Relaxed structures from a DFT study of Cr on Zn's site in ZnO (P63mc)

They can include metastable forms and reference structures, such as a clean host or a free molecule. Learned potentials proposed many of the starting structures, and made any amorphous part.

A periodic cell (CrO36Zn35, net moment 4 μB), relaxed in DD-RSH-CAM:
72
Lattice="9.7064 0 0 4.8532 8.406 0 0 0 10.4233" pbc="T T T"
Zn 3.285 1.851 0
Zn 6.473 1.889 0.007
Zn 8.041 4.694 0.019
Zn 11.337 4.705 0.006
Zn 6.485 7.407 0.011
Zn 9.714 7.471 0.006
Zn 12.958 7.462 0.003
O 9.72 1.885 1.832
O 3.233 1.867 1.97
O 6.484 1.874 1.974
O 4.845 4.667 1.969
O 8.079 4.673 1.985
O 11.321 4.672 1.973
O 6.466 7.47 1.98
O 9.711 7.475 1.981
O 12.953 7.488 1.971
Zn 1.638 0.92 2.607
Zn 4.86 0.936 2.607
Zn 8.085 0.937 2.605
Zn 3.233 3.736 2.611
Zn 6.458 3.741 2.617
Zn 9.7 3.764 2.605
Zn 4.85 6.528 2.612
Zn 8.094 6.544 2.615
Zn 11.331 6.546 2.608
O 1.61 0.941 4.574
O 4.861 0.938 4.583
O 8.112 0.947 4.575
O 3.231 3.735 4.586
O 6.472 3.736 4.59
O 9.709 3.727 4.574
O 4.853 6.538 4.585
O 8.096 6.541 4.587
O 11.333 6.542 4.585
Zn 3.243 1.869 5.204
Zn 6.479 1.871 5.207
Zn 9.717 1.876 5.236
Zn 4.851 4.669 5.208
Zn 8.089 4.673 5.203
Zn 11.327 4.675 5.208
Zn 6.473 7.468 5.198
Zn 9.714 7.476 5.207
Zn 12.949 7.478 5.208
O 3.244 1.86 7.191
O 6.489 1.866 7.196
O 9.731 1.874 7.24
O 4.847 4.663 7.189
O 8.087 4.668 7.188
O 11.321 4.671 7.199
O 6.474 7.458 7.181
O 9.713 7.471 7.188
O 12.952 7.483 7.198
Zn 1.653 0.901 7.785
Zn 4.866 0.928 7.803
Zn 8.093 0.934 7.788
Zn 3.235 3.73 7.807
Zn 6.465 3.739 7.808
Zn 9.699 3.764 7.792
Zn 4.857 6.526 7.808
Zn 8.098 6.537 7.804
Zn 11.329 6.545 7.803
O 1.617 0.888 9.814
O 4.889 0.929 9.789
O 8.195 1 9.833
O 3.201 3.711 9.795
O 6.459 3.738 9.792
O 9.664 3.707 9.84
O 4.852 6.53 9.793
O 8.107 6.532 9.788
O 11.339 6.555 9.79
Cr 9.757 1.886 10.374
Zn 4.828 4.656 10.415

A periodic cell (CrO36Zn35, charge +4), relaxed in DD-RSH-CAM:
72
Lattice="9.7064 0 0 4.8532 8.406 0 0 0 10.4233" pbc="T T T"
Zn 3.329 1.94 0.036
Zn 6.398 1.932 0.039
Cr 9.701 1.863 0.018
Zn 8.002 4.707 0.003
Zn 11.437 4.712 0.038
Zn 6.461 7.376 0.004
Zn 12.962 7.372 0.043
Zn 9.729 7.482 0.012
O 9.713 1.868 1.702
O 8.099 4.66 1.943
O 6.47 7.481 1.944
O 3.233 1.874 1.969
O 6.48 1.874 1.976
O 4.86 4.671 1.956
O 11.332 4.66 1.97
O 9.72 7.477 1.988
O 12.954 7.473 1.979
Zn 8.105 6.544 2.463
Zn 1.727 0.875 2.633
Zn 4.851 0.938 2.602
Zn 3.26 3.745 2.627
Zn 6.46 3.75 2.606
Zn 9.713 3.854 2.633
Zn 4.862 6.516 2.61
Zn 11.329 6.529 2.605
Zn 7.968 0.862 2.658
O 7.933 6.445 4.514
O 1.615 0.948 4.566
O 4.846 0.944 4.579
O 8.088 0.933 4.59
O 3.247 3.739 4.591
O 9.72 3.726 4.566
O 6.487 3.759 4.577
O 4.878 6.539 4.579
O 11.331 6.523 4.58
Zn 3.24 1.893 5.224
Zn 6.462 1.908 5.199
Zn 9.71 1.869 5.183
Zn 4.856 4.674 5.214
Zn 11.352 4.661 5.223
Zn 12.971 7.438 5.196
Zn 8.106 4.551 5.274
Zn 6.37 7.543 5.275
Zn 9.965 7.618 5.313
O 3.225 1.859 7.212
O 6.463 1.862 7.19
O 9.7 1.861 7.184
O 4.859 4.671 7.183
O 8.105 4.661 7.226
O 11.315 4.662 7.211
O 6.471 7.486 7.227
O 9.706 7.469 7.197
O 12.934 7.463 7.191
Zn 8.074 0.922 7.607
Zn 1.617 0.946 7.709
Zn 9.72 3.724 7.704
Zn 4.843 0.941 7.824
Zn 3.251 3.741 7.791
Zn 6.451 3.735 7.801
Zn 4.844 6.518 7.804
Zn 8.091 6.538 7.809
Zn 11.328 6.521 7.826
O 4.862 0.938 9.806
O 3.241 3.737 9.777
O 6.485 3.731 9.78
O 4.857 6.549 9.782
O 8.105 6.545 9.804
O 11.334 6.539 9.807
O 1.401 1.102 9.877
O 8.314 1.061 9.947
O 9.746 3.458 9.877
Zn 4.861 4.672 10.411

A periodic cell (CrO36Zn35, charge +3, net moment 1 μB), relaxed in DD-RSH-CAM:
72
Lattice="9.7064 0 0 4.8532 8.406 0 0 0 10.4233" pbc="T T T"
Zn 3.288 1.911 0.019
Zn 6.433 1.905 0.021
Cr 9.703 1.863 0
Zn 11.392 4.688 0.022
Zn 12.954 7.416 0.023
Zn 9.723 7.48 0.006
O 9.708 1.868 1.769
O 3.234 1.87 1.969
O 6.483 1.873 1.973
O 4.86 4.67 1.963
O 8.1 4.66 1.951
O 11.33 4.66 1.97
O 6.467 7.483 1.953
O 9.719 7.477 1.988
O 12.952 7.477 1.974
Zn 8.099 6.542 2.451
Zn 1.676 0.909 2.609
Zn 4.857 0.944 2.594
Zn 8.036 0.902 2.62
Zn 3.254 3.74 2.617
Zn 6.466 3.745 2.599
Zn 9.715 3.794 2.609
Zn 4.858 6.522 2.599
Zn 11.334 6.529 2.595
O 7.919 6.441 4.516
O 1.615 0.95 4.563
O 4.854 0.947 4.579
O 8.097 0.936 4.573
O 3.246 3.738 4.587
O 9.722 3.723 4.563
O 6.489 3.756 4.579
O 4.878 6.539 4.578
O 11.335 6.526 4.58
Zn 3.236 1.888 5.22
Zn 6.484 1.902 5.202
Zn 9.709 1.869 5.208
Zn 4.857 4.669 5.211
Zn 11.346 4.655 5.219
Zn 12.975 7.458 5.2
Zn 8.113 4.545 5.273
Zn 6.371 7.552 5.271
Zn 9.981 7.629 5.316
O 3.228 1.858 7.206
O 6.473 1.858 7.19
O 9.703 1.864 7.197
O 4.859 4.671 7.183
O 8.106 4.662 7.223
O 11.316 4.663 7.205
O 6.471 7.486 7.221
O 9.705 7.468 7.195
O 12.934 7.474 7.191
Zn 8.083 0.927 7.732
Zn 1.619 0.947 7.766
Zn 4.848 0.947 7.825
Zn 3.248 3.739 7.799
Zn 6.455 3.732 7.81
Zn 9.722 3.726 7.769
Zn 4.841 6.522 7.812
Zn 8.086 6.537 7.818
Zn 11.335 6.52 7.829
O 4.86 0.937 9.804
O 3.236 3.732 9.782
O 6.481 3.73 9.786
O 4.851 6.546 9.787
O 8.098 6.545 9.808
O 11.33 6.536 9.806
O 1.457 1.035 9.862
O 8.252 1.028 9.859
O 9.716 3.543 9.863
Zn 4.857 4.67 10.413
Zn 8.044 4.683 10.414
Zn 6.457 7.422 10.418

A periodic cell (CrO36Zn35, charge +3, net moment 1 μB), relaxed in HSE06:
72
Lattice="9.7064 0 0 4.8532 8.406 0 0 0 10.4233" pbc="T T T"
Zn 3.293 1.904 0.015
Zn 6.428 1.905 0.015
Zn 8.041 4.7 0.018
Zn 11.387 4.698 0.015
Zn 6.474 7.412 0.018
Zn 12.953 7.413 0.015
Zn 9.714 7.475 0.022
O 9.711 1.868 1.774
O 3.234 1.869 1.971
O 6.48 1.869 1.97
O 4.858 4.67 1.971
O 8.093 4.662 1.972
O 11.328 4.663 1.972
O 6.468 7.475 1.972
O 9.707 7.469 1.994
O 12.95 7.475 1.97
Zn 1.674 0.906 2.613
Zn 4.859 0.933 2.61
Zn 8.042 0.905 2.615
Zn 3.25 3.74 2.609
Zn 6.466 3.739 2.612
Zn 9.712 3.794 2.614
Zn 4.856 6.528 2.611
Zn 8.093 6.537 2.614
Zn 11.329 6.539 2.61
O 1.613 0.938 4.57
O 4.856 0.935 4.59
O 8.103 0.94 4.572
O 3.24 3.736 4.589
O 6.477 3.733 4.591
O 9.71 3.727 4.571
O 4.854 6.542 4.59
O 8.099 6.542 4.595
O 11.329 6.536 4.59
Zn 3.244 1.87 5.21
Zn 6.472 1.865 5.214
Zn 9.71 1.867 5.21
Zn 4.86 4.673 5.205
Zn 8.089 4.675 5.211
Zn 11.334 4.673 5.211
Zn 6.477 7.465 5.209
Zn 9.711 7.473 5.205
Zn 12.942 7.471 5.213
O 3.235 1.863 7.198
O 6.485 1.864 7.202
O 9.713 1.869 7.2
O 4.861 4.673 7.177
O 8.105 4.669 7.199
O 11.322 4.669 7.198
O 6.48 7.482 7.197
O 9.709 7.47 7.177
O 12.947 7.482 7.202
Zn 1.625 0.933 7.751
Zn 4.857 0.924 7.801
Zn 8.091 0.932 7.751
Zn 3.246 3.738 7.802
Zn 6.468 3.739 7.803
Zn 9.713 3.738 7.752
Zn 4.856 6.529 7.804
Zn 8.098 6.541 7.809
Zn 11.32 6.542 7.803
O 4.861 0.932 9.791
O 3.239 3.736 9.782
O 6.486 3.736 9.783
O 4.862 6.549 9.783
O 8.099 6.543 9.793
O 11.327 6.541 9.791
O 1.472 1.029 9.857
O 8.248 1.024 9.859
O 9.717 3.56 9.857
Cr 9.712 1.869 10.413
Zn 4.862 4.673 10.415
